Orthorhombic MoAl3Cu2 from first principles

MoAl3Cu2 was modelled from WAl5 (R32) by replacing W by Mo, then replacing 40% of the Al by Cu in an ordered pattern.

PBEsol: plane-wave DFT (our DFT code), gave the structure
HSE06: hybrid DFT (our DFT code), relaxed for itself
PET-OMat-S: machine-learned potential, relaxed for itself
r2SCAN: meta-GGA DFT (VASP), at the PBEsol geometry

Computing times, on virtual CPUs of a shared AMD EPYC server
Method | k-points | One run
PBEsol (our DFT code) | 9×9×9 | 77 s on 1 CPU
r2SCAN (VASP) | 9×9×9 | not given
HSE06 (our DFT code) | 7×7×7 | 1.7 min on 2 CPUs
HISS (our DFT code) | 7×7×7 | 93 s on 2 CPUs
PET-OMat-S | n/a | under 1 s on 1 CPU
PBEsol+DMFT (w2dynamics) | 10×10×10 | not given
One run is the wall time to compute the 6-atom cell from scratch, at fixed geometry with those k-points, plus any analysis of its bands, orbitals and charges, which differs between methods. DMFT's k-points and times are for primitive cells, which can have fewer atoms, and one run covers its bands and all the iterations of its loop.

The cell's proportions changed by 35% as it relaxed. HSE06 tends to make a metal's bands too wide and its moments too large, so a GGA is often nearer to measurement. The density of states is a broadened average over interpolated bands, and can be 20% or more from the value at the Fermi level itself.

{"space_group": "Imm2 (No. 44)", "abc_angstrom": [4.03, 7.762, 5.264], "angles": [90, 90, 90], "sites": [["Al", "4d", 0, 0.1767, 0.6654], ["Cu", "4d", 0, 0.1562, 0.1563], ["Al", "2b", 0, 0.5, 0.4278], ["Mo", "2b", 0.5, 0, 0.4288]]}

At 0 K, PET-OMat-S finds no imaginary vibration in a supercell of 48 atoms.

Formation energy (eV/atom): PBEsol gives −0.206, HSE06 gives −0.218, PET-OMat-S gives −0.179
Volume per atom (Å³): PBEsol gives 13.72, HSE06 gives 13.93, PET-OMat-S gives 14.13
Bulk modulus (GPa): PET-OMat-S gives 132
Density of states within 0.4 eV of E_F (states/eV per atom): PBEsol gives 0.38, HSE06 gives 0.24, r2SCAN gives 0.32

It has no band gap in PBEsol. It has none in HSE06 or HISS either. The force field EAM disagrees on the volume per atom, giving 15.67 Å³. Dynamical mean-field theory (PBEsol+DMFT in w2dynamics; U = 3.2 eV and J = 0.53 eV on Mo d) describes the paramagnet at 600 K. Such results depend on U and J. The paramagnet is a Fermi liquid. It has a mass enhancement of 1.1 and no large unscreened d moment.